Relaxed structures: HfZrO4

In HfZrO4, a fraction x of the Hf atoms was replaced by Ti. Every composition used one cell of 12 atoms with 2 of these sites, and the atoms and the lattice relaxed.

HfTiZr2O8 (P1), relaxed in PBE:
12
Lattice="-5.1227 0.077 -0.0586 -0.0776 5.1138 -0.0734 0.8314 0.061 -5.3233" pbc="T T T"
O -1.459 5.026 -5.078
O 0.381 2.921 -4.717
Hf -3.122 4.149 -4.258
Zr -0.838 1.549 -3.847
O -4.29 0.451 -3.427
O -2.348 2.736 -2.938
O -2.036 0.152 -2.391
O 0.046 2.313 -2.006
Ti -3.662 1.158 -1.677
Zr -1.349 3.668 -1.207
O -4.692 4.984 -0.862
O -2.846 2.402 -0.324
